Relaxed structures: Al5AsSb4

Shear strain was applied to Al5AsSb4 between [0001] and [11-20]. The strain is the decrease of the right angle between them, in hundredths of a radian. Indices refer to the conventional cell of the ordered crystal (R3m). On the cubic axes of the simpler crystal in which As and Sb aren't told apart, [0001] is of the type <111> and [11-20] is of the type <110>. Only the atoms relaxed in the strained cells.

Al5AsSb4 (R3m), +0.75% shear strain between [0001] and [11-20], relaxed in HSE06:
10
Lattice="-0.0081 -2.1476 -3.7197 -0.0161 -4.2951 0 -17.5389 2.0819 1.2399" pbc="T T T"
Sb -14.975 -4.349 -2.48
Al -6.868 -4.32 -2.48
As -4.397 -4.312 -2.48
Al -14.044 -2.203 -1.24
Sb -11.378 -2.187 -1.24
Al -3.678 -2.163 -1.24
Sb -1.01 -2.151 -1.24
Al -10.446 -0.041 0
Sb -7.78 -0.024 0
Al -0.079 -0.004 0

Al5AsSb4 (R3m), +0.75% shear strain between [0001] and [11-20], relaxed in PBEsol:
10
Lattice="-0.008 -2.1449 -3.715 -0.0161 -4.2897 0 -17.4862 2.0793 1.2383" pbc="T T T"
Sb -14.931 -4.344 -2.477
Al -6.845 -4.314 -2.477
As -4.377 -4.306 -2.477
Al -14.003 -2.2 -1.238
Sb -11.343 -2.185 -1.238
Al -3.673 -2.161 -1.238
Sb -1.01 -2.148 -1.238
Al -10.413 -0.041 0
Sb -7.754 -0.024 0
Al -0.082 -0.005 0

Al5AsSb4 (R3m), +0.75% shear strain between [0001] and [11-20], relaxed in r2SCAN:
10
Lattice="-0.0081 -2.1505 -3.7248 -0.0161 -4.3011 0 -17.544 2.0848 1.2416" pbc="T T T"
Sb -14.98 -4.355 -2.483
Al -6.868 -4.326 -2.483
As -4.398 -4.318 -2.483
Al -14.049 -2.206 -1.242
Sb -11.38 -2.19 -1.242
Al -3.682 -2.166 -1.242
Sb -1.011 -2.154 -1.242
Al -10.448 -0.041 0
Sb -7.78 -0.024 0
Al -0.081 -0.004 0

Al5AsSb4 (R3m), +1.5% shear strain between [0001] and [11-20], relaxed in HSE06:
10
Lattice="-0.0161 -2.1476 -3.7197 -0.0323 -4.2951 0 -17.5309 2.0162 1.2399" pbc="T T T"
Sb -14.992 -4.404 -2.48
Al -6.885 -4.345 -2.48
As -4.413 -4.328 -2.48
Al -14.052 -2.258 -1.24
Sb -11.386 -2.227 -1.24
Al -3.686 -2.179 -1.24
Sb -1.018 -2.154 -1.24
Al -10.446 -0.081 0
Sb -7.78 -0.049 0
Al -0.079 -0.008 0

Al5AsSb4 (R3m), +1.5% shear strain between [0001] and [11-20], relaxed in PBEsol:
10
Lattice="-0.0161 -2.1449 -3.715 -0.0322 -4.2897 0 -17.4781 2.0137 1.2383" pbc="T T T"
Sb -14.948 -4.398 -2.477
Al -6.861 -4.339 -2.477
As -4.393 -4.323 -2.477
Al -14.011 -2.255 -1.238
Sb -11.351 -2.224 -1.238
Al -3.681 -2.177 -1.238
Sb -1.018 -2.152 -1.238
Al -10.413 -0.081 0
Sb -7.754 -0.047 0
Al -0.082 -0.009 0

Al5AsSb4 (R3m), +1.5% shear strain between [0001] and [11-20], relaxed in r2SCAN:
10
Lattice="-0.0161 -2.1505 -3.7248 -0.0323 -4.3011 0 -17.536 2.019 1.2416" pbc="T T T"
Sb -14.996 -4.41 -2.483
Al -6.884 -4.351 -2.483
As -4.414 -4.334 -2.483
Al -14.057 -2.261 -1.242
Sb -11.388 -2.23 -1.242
Al -3.69 -2.182 -1.242
Sb -1.019 -2.157 -1.242
Al -10.448 -0.082 0
Sb -7.78 -0.048 0
Al -0.081 -0.008 0

Al5AsSb4 (R3m), +2.25% shear strain between [0001] and [11-20], relaxed in HSE06:
10
Lattice="-0.0242 -2.1476 -3.7197 -0.0484 -4.2951 0 -17.5228 1.9505 1.2399" pbc="T T T"
Sb -15.008 -4.458 -2.48
Al -6.901 -4.371 -2.48
As -4.43 -4.344 -2.48
Al -14.06 -2.313 -1.24
Sb -11.394 -2.267 -1.24
Al -3.694 -2.195 -1.24
Sb -1.026 -2.157 -1.24
Al -10.446 -0.122 0
Sb -7.781 -0.073 0
Al -0.079 -0.012 0

Al5AsSb4 (R3m), +2.25% shear strain between [0001] and [11-20], relaxed in PBEsol:
10
Lattice="-0.0241 -2.1449 -3.715 -0.0483 -4.2897 0 -17.4701 1.9481 1.2383" pbc="T T T"
Sb -14.964 -4.452 -2.477
Al -6.877 -4.363 -2.477
As -4.41 -4.339 -2.477
Al -14.019 -2.311 -1.238
Sb -11.359 -2.264 -1.238
Al -3.689 -2.193 -1.238
Sb -1.026 -2.156 -1.238
Al -10.413 -0.122 0
Sb -7.754 -0.071 0
Al -0.082 -0.014 0

Al5AsSb4 (R3m), +2.25% shear strain between [0001] and [11-20], relaxed in r2SCAN:
10
Lattice="-0.0242 -2.1505 -3.7248 -0.0484 -4.3011 0 -17.5279 1.9532 1.2416" pbc="T T T"
Sb -15.012 -4.464 -2.483
Al -6.9 -4.376 -2.483
As -4.431 -4.351 -2.483
Al -14.065 -2.316 -1.242
Sb -11.396 -2.27 -1.242
Al -3.698 -2.198 -1.242
Sb -1.027 -2.161 -1.242
Al -10.448 -0.122 0
Sb -7.78 -0.073 0
Al -0.081 -0.013 0
